Relaxed structures: Ti2Nb3N5

In Ti2Nb3N5, every Ti atom was replaced by Cr, Zr or Hf. Each began in the structure of Ti2Nb3N5, and the atoms and the lattice relaxed within its symmetry.

Zr2Nb3N5 (P-6m2), held on the lattice of Ti2Nb3N5, relaxed in LDA (VASP):
{"group": "P-6m2", "cell": {"a": 2.897, "c": 13.821}, "sites": [["N", "1d", "1/3", "2/3", 0.5], ["N", "2h", "1/3", "2/3", 0.0982], ["N", "2h", "1/3", "2/3", 0.2925], ["Nb", "1e", "2/3", "1/3", 0], ["Nb", "2i", "2/3", "1/3", 0.1976], ["Zr", "2i", "2/3", "1/3", 0.3984]]}
